Relaxed structures: K6Fe2O5

In K6Fe2O5, one O atom in 10 (site 2 of 3) was replaced by H, S or Cl. All runs used one cell of 26 atoms, in which the atoms and the lattice relaxed.

K6Fe2O5 (Cm), spin-polarized, relaxed in r2SCAN0:
{"group": "Cm", "cell": {"a": 6.852, "b": 11.362, "c": 6.611, "beta": 93.32}, "sites": [["Fe", "2a", 0.3347, 0.5, 0.5103], ["Fe", "2a", 0.4383, 0, 0.1494], ["K", "2a", 0.2662, 0, 0.6744], ["K", "2a", 0.482, 0.5, 0.0103], ["K", "4b", 0.1267, 0.2573, 0.3407], ["K", "4b", 0.1296, 0.2896, 0.8482], ["O", "2a", 0.1973, 0.5, 0.2567], ["O", "4b", 0.3224, 0.1396, 0.0706], ["O", "4b", 0.4271, 0.3608, 0.622]]}

H substituting for O (site 2 of 3) in K6Fe2O5 (Cm), 1 in 10, spin-polarized, relaxed in HSE06:
26
Lattice="6.9962 0.0164 -0.0846 -2.9499 -5.6088 -6.5589 -2.9165 5.7604 -6.6994" pbc="T T T"
K -0.891 0.009 -11.155
O 1.433 1.658 -10.917
O 1.501 -1.503 -10.772
Fe 2.026 0.12 -10.069
K -0.168 2.946 -9.054
K -0.181 -2.781 -8.957
K -3.613 -2.715 -8.919
K -3.67 2.963 -8.916
O 2.769 0.16 -8.341
Fe -2.44 0.1 -7.671
O -1.625 1.695 -7.245
H 1.745 -4.032 -7.06
O -1.701 -1.496 -7.112
O 1.888 4.297 -7.021
K 0.677 0.109 -6.764
K -2.79 5.707 -6.736
K 3.12 2.401 -5.724
K -0.392 3.355 -5.702
K -0.508 -3.257 -5.619
K 3.129 -2.206 -5.574
K -1.373 0.066 -4.52
O 0.94 1.632 -4.219
O 0.935 -1.554 -4.112
Fe 1.487 0.063 -3.37
O 2.163 0.26 -1.601
Fe 3.936 -0.084 -1.157

H substituting for O (site 2 of 3) in K6Fe2O5 (Cm), 1 in 10, spin-polarized, relaxed in PBEsol:
26
Lattice="6.8732 -0.0105 -0.0524 -2.9063 -5.5039 -6.4944 -2.9166 5.6578 -6.6185" pbc="T T T"
K -0.957 0.026 -10.909
O 1.348 1.652 -10.722
O 1.423 -1.48 -10.633
Fe 1.939 0.117 -9.925
K -0.17 2.976 -8.884
K -0.213 -2.751 -8.845
K -3.579 -2.585 -8.845
K -3.61 2.843 -8.822
O 2.712 0.117 -8.253
Fe -2.439 0.095 -7.542
H 1.694 -3.992 -7.137
O -1.669 1.687 -7.135
O -1.725 -1.494 -7.02
O 1.823 4.157 -7.011
K -2.742 5.574 -6.686
K 0.591 0.099 -6.649
K 3.018 2.328 -5.637
K -0.412 3.338 -5.615
K -0.511 -3.228 -5.528
K 3.007 -2.226 -5.546
K -1.469 0.054 -4.287
O 0.876 -1.532 -4.098
O 0.877 1.602 -4.134
Fe 1.455 0.039 -3.369
O 2.255 0.122 -1.714
Fe 3.912 -0.033 -1.009

H substituting for O (site 2 of 3) in K6Fe2O5 (Cm), 1 in 10, spin-polarized, relaxed in r2SCAN:
26
Lattice="6.9811 0.0048 -0.1348 -2.886 -5.5424 -6.4534 -2.87 5.6853 -6.5783" pbc="T T T"
K -0.808 0.012 -11.001
O 1.517 1.636 -10.759
O 1.578 -1.492 -10.662
Fe 2.109 0.103 -9.922
K -0.064 2.893 -8.9
K -3.512 -2.696 -8.772
K -0.09 -2.717 -8.842
K -3.576 2.915 -8.795
O 2.792 0.119 -8.182
Fe -2.384 0.094 -7.567
O -1.598 1.682 -7.109
H 1.811 -4.019 -7.008
O -1.644 -1.483 -6.992
O 1.917 4.183 -7.023
K 0.693 0.092 -6.619
K -2.753 5.6 -6.605
K 3.135 2.313 -5.693
K -0.458 -3.284 -5.56
K -0.351 3.37 -5.62
K 3.159 -2.16 -5.547
K -1.367 0.07 -4.415
O 0.964 1.613 -4.166
O 0.963 -1.529 -4.08
Fe 1.532 0.06 -3.324
O 2.172 0.275 -1.567
Fe 3.938 -0.068 -1.164

H substituting for O (site 2 of 3) in K6Fe2O5 (Cm), 1 in 10, spin-polarized, relaxed in r2SCAN0:
26
Lattice="6.9807 0.0115 -0.1373 -2.8886 -5.5361 -6.4351 -2.862 5.7009 -6.5832" pbc="T T T"
K -0.798 0.024 -11.01
O 1.518 1.656 -10.764
O 1.579 -1.479 -10.645
Fe 2.101 0.125 -9.909
K -0.064 2.912 -8.903
K -3.519 -2.711 -8.757
K -0.103 -2.714 -8.839
K -3.582 2.959 -8.782
O 2.786 0.163 -8.165
Fe -2.378 0.111 -7.57
O -1.568 1.695 -7.13
O -1.635 -1.473 -7.006
O 1.908 4.226 -6.968
H 1.813 -3.986 -6.947
K 0.72 0.104 -6.622
K -2.742 5.602 -6.577
K 3.14 2.339 -5.693
K -0.479 -3.25 -5.555
K -0.346 3.356 -5.625
K 3.173 -2.147 -5.516
K -1.324 0.088 -4.496
O 0.974 1.624 -4.17
O 0.966 -1.538 -4.071
Fe 1.506 0.065 -3.302
O 2.144 0.265 -1.523
Fe 3.957 -0.053 -1.211

S substituting for O (site 2 of 3) in K6Fe2O5 (Cm), 1 in 10, spin-polarized, relaxed in HSE06:
26
Lattice="6.9404 -0.0186 0.0731 -3.0428 -5.9956 -6.94 -3.0779 5.8024 -6.7606" pbc="T T T"
K -1.165 -0.031 -11.209
O 1.194 -1.689 -11.062
O 1.077 1.529 -10.735
Fe 1.9 -0.097 -10.41
O -3.357 0.014 -9.603
K -0.414 -3.089 -9.26
K -3.617 -2.739 -9.304
K -3.861 2.737 -9.21
K -0.449 2.709 -8.93
Fe -2.488 -0.053 -7.918
O -1.891 -1.705 -7.353
S 1.628 -4.354 -7.334
O 1.558 3.907 -7.33
O -1.915 1.45 -7.005
K 0.491 -0.341 -6.864
K -2.962 5.509 -6.89
K -0.774 -3.376 -5.695
K -0.548 3.254 -5.651
K 2.874 2.455 -5.629
K 3.017 -2.431 -5.493
K -1.606 0.192 -4.495
O 0.6 -1.524 -4.393
O 0.827 1.632 -4.047
Fe 1.302 -0.07 -3.484
O 2.116 -0.435 -1.826
Fe 3.796 -0.346 -1.042

S substituting for O (site 2 of 3) in K6Fe2O5 (Cm), 1 in 10, spin-polarized, relaxed in PBEsol:
26
Lattice="6.9265 0.0076 -0.0258 -2.963 -5.8204 -6.7422 -2.9546 5.6619 -6.6119" pbc="T T T"
K -0.994 -0.014 -10.976
O 1.321 -1.649 -10.841
O 1.256 1.525 -10.554
Fe 2.037 -0.085 -10.226
O -3.215 -0.009 -9.411
K -0.31 -3.01 -9.056
K -3.499 -2.678 -9.065
K -3.742 2.662 -8.952
K -0.357 2.725 -8.836
Fe -2.372 -0.016 -7.758
S 1.74 -4.175 -7.181
O 1.63 3.849 -7.214
O -1.776 -1.618 -7.136
O -1.852 1.521 -6.935
K 0.612 -0.292 -6.739
K -2.863 5.361 -6.744
K 2.938 2.355 -5.573
K -0.47 3.264 -5.57
K -0.676 -3.361 -5.55
K 3.132 -2.268 -5.417
K -1.522 0.169 -4.418
O 0.724 -1.551 -4.22
O 0.857 1.578 -4.053
Fe 1.367 -0.05 -3.417
O 2.134 -0.259 -1.772
Fe 3.809 -0.264 -1.082

S substituting for O (site 2 of 3) in K6Fe2O5 (Cm), 1 in 10, spin-polarized, relaxed in r2SCAN:
26
Lattice="6.9865 0.026 -0.0345 -2.9956 -5.8385 -6.7413 -2.9572 5.7424 -6.6785" pbc="T T T"
K -0.983 0.057 -11.09
O 1.339 -1.597 -10.884
O 1.282 1.597 -10.643
Fe 2.079 -0.017 -10.281
O -3.168 0.033 -9.523
K -0.327 -2.91 -9.106
K -3.509 -2.665 -9.123
K -3.739 2.755 -9.012
K -0.346 2.772 -8.896
Fe -2.376 0.025 -7.812
S 1.752 -4.134 -7.25
O 1.674 3.956 -7.244
O -1.787 -1.573 -7.129
O -1.853 1.576 -6.98
K -2.891 5.412 -6.759
K 0.632 -0.273 -6.716
K -0.692 -3.361 -5.563
K 2.978 2.421 -5.616
K -0.455 3.322 -5.625
K 3.169 -2.258 -5.423
K -1.527 0.204 -4.491
O 0.719 -1.546 -4.232
O 0.883 1.596 -4.107
Fe 1.377 -0.036 -3.41
O 2.088 -0.303 -1.707
Fe 3.818 -0.251 -1.085

S substituting for O (site 2 of 3) in K6Fe2O5 (Cm), 1 in 10, spin-polarized, relaxed in r2SCAN0:
26
Lattice="6.9218 0.0067 0.0252 -3.0101 -5.9014 -6.7856 -3.0025 5.7854 -6.6927" pbc="T T T"
K -1.071 0.043 -11.11
O 1.248 -1.615 -10.891
O 1.158 1.587 -10.625
Fe 1.978 -0.027 -10.277
O -3.212 0.048 -9.54
K -3.54 -2.675 -9.175
K -0.39 -2.942 -9.129
K -3.766 2.777 -9.062
K -0.401 2.749 -8.854
Fe -2.421 0.005 -7.823
S 1.674 -4.21 -7.269
O -1.843 -1.617 -7.18
O 1.618 3.955 -7.235
O -1.873 1.527 -6.942
K -2.929 5.452 -6.764
K 0.551 -0.298 -6.718
K -0.745 -3.347 -5.588
K 2.909 2.465 -5.584
K -0.497 3.292 -5.614
K 3.07 -2.343 -5.407
K -1.568 0.219 -4.484
O 0.637 -1.528 -4.292
O 0.855 1.614 -4.059
Fe 1.318 -0.055 -3.407
O 2.052 -0.408 -1.719
Fe 3.773 -0.297 -1.045

Cl substituting for O (site 2 of 3) in K6Fe2O5 (Cm), 1 in 10, spin-polarized, relaxed in HSE06:
26
Lattice="7.0967 0.0948 -0.0325 -3.1077 -6.0481 -6.7795 -2.952 5.7335 -6.5869" pbc="T T T"
K -1.101 -0.432 -11.314
O 1.354 -1.716 -10.912
O 1.328 1.524 -10.706
Fe 1.89 -0.125 -10.116
K -0.255 -3.275 -9.072
K -0.681 2.438 -9.125
K -3.632 -2.81 -9.035
K 3.073 2.67 -8.793
O 2.814 -0.102 -8.456
Fe -2.564 -0.168 -7.638
O -1.731 -1.782 -7.301
O -1.866 1.41 -6.988
Cl 1.801 -3.91 -6.917
K 0.599 -0.421 -6.903
O 1.836 4.221 -6.812
K -2.867 5.562 -6.69
K -0.453 3.186 -5.642
K -0.729 -3.319 -5.462
K 3.103 2.343 -5.465
K 3.344 -2.048 -5.252
K -1.401 0.214 -4.349
O 0.651 -1.573 -3.962
O 0.842 1.671 -3.895
Fe 1.536 -0.005 -3.509
O 3.403 0.054 -3.128
Fe 3.924 -0.649 -1.531

Cl substituting for O (site 2 of 3) in K6Fe2O5 (Cm), 1 in 10, spin-polarized, relaxed in PBEsol:
26
Lattice="7.0421 0.111 -0.1386 -2.9973 -5.961 -6.5847 -2.8157 5.614 -6.3787" pbc="T T T"
K -0.941 -0.463 -11.05
O 1.498 -1.721 -10.686
O 1.521 1.483 -10.476
Fe 2.037 -0.156 -9.91
K -0.135 -3.181 -8.856
K -0.498 2.323 -8.896
K -3.494 -2.817 -8.761
K 3.198 2.617 -8.617
O 2.896 -0.133 -8.265
Fe -2.435 -0.184 -7.435
O -1.628 -1.774 -7.081
Cl 1.892 -3.831 -6.758
O -1.774 1.38 -6.793
K 0.7 -0.44 -6.704
O 1.85 4.098 -6.741
K -2.763 5.465 -6.513
K -0.393 3.171 -5.509
K 3.146 2.221 -5.36
K -0.628 -3.353 -5.325
K 3.426 -1.952 -5.159
K -1.282 0.179 -4.225
O 0.749 -1.535 -3.896
O 0.905 1.605 -3.818
Fe 1.637 -0.021 -3.38
O 3.467 0.257 -3.157
Fe 3.843 -0.599 -1.627

Cl substituting for O (site 2 of 3) in K6Fe2O5 (Cm), 1 in 10, spin-polarized, relaxed in r2SCAN:
26
Lattice="7.116 0.1016 -0.0991 -3.0591 -5.9443 -6.6347 -2.8914 5.6679 -6.4821" pbc="T T T"
K -0.988 -0.389 -11.14
O 1.464 -1.712 -10.739
O 1.427 1.479 -10.616
Fe 2.004 -0.127 -9.959
K -0.553 2.395 -9.01
K -0.188 -3.165 -8.945
K -3.571 -2.79 -8.863
K 3.221 2.688 -8.703
O 2.858 -0.07 -8.281
Fe -2.501 -0.146 -7.525
O -1.694 -1.746 -7.132
O -1.804 1.425 -6.891
Cl 1.853 -3.782 -6.801
O 1.895 4.177 -6.79
K 0.66 -0.427 -6.736
K -2.826 5.55 -6.532
K -0.408 3.222 -5.59
K -0.686 -3.331 -5.359
K 3.145 2.266 -5.435
K 3.447 -1.95 -5.18
K -1.357 0.25 -4.304
O 0.688 -1.543 -3.903
O 0.89 1.657 -3.9
Fe 1.575 0.005 -3.436
O 3.447 0.14 -3.179
Fe 3.94 -0.602 -1.597

Cl substituting for O (site 2 of 3) in K6Fe2O5 (Cm), 1 in 10, spin-polarized, relaxed in r2SCAN0:
26
Lattice="7.0702 0.0936 -0.043 -3.0859 -5.9503 -6.6653 -2.9314 5.6931 -6.5225" pbc="T T T"
K -1.075 -0.385 -11.159
O 1.372 -1.697 -10.743
O 1.317 1.506 -10.624
Fe 1.896 -0.104 -9.957
K -0.247 -3.181 -8.962
K -0.641 2.442 -9.036
K -3.614 -2.77 -8.915
K 3.119 2.706 -8.692
O 2.772 -0.055 -8.284
Fe -2.546 -0.136 -7.548
O -1.728 -1.744 -7.185
O -1.832 1.436 -6.921
Cl 1.792 -3.836 -6.821
K 0.601 -0.411 -6.752
O 1.86 4.213 -6.756
K -2.841 5.56 -6.545
K -0.44 3.198 -5.595
K -0.732 -3.289 -5.38
K 3.095 2.318 -5.421
K 3.36 -1.991 -5.184
K -1.396 0.262 -4.337
O 0.641 -1.554 -3.914
O 0.845 1.671 -3.893
Fe 1.532 0.008 -3.463
O 3.403 0.075 -3.136
Fe 3.915 -0.604 -1.523
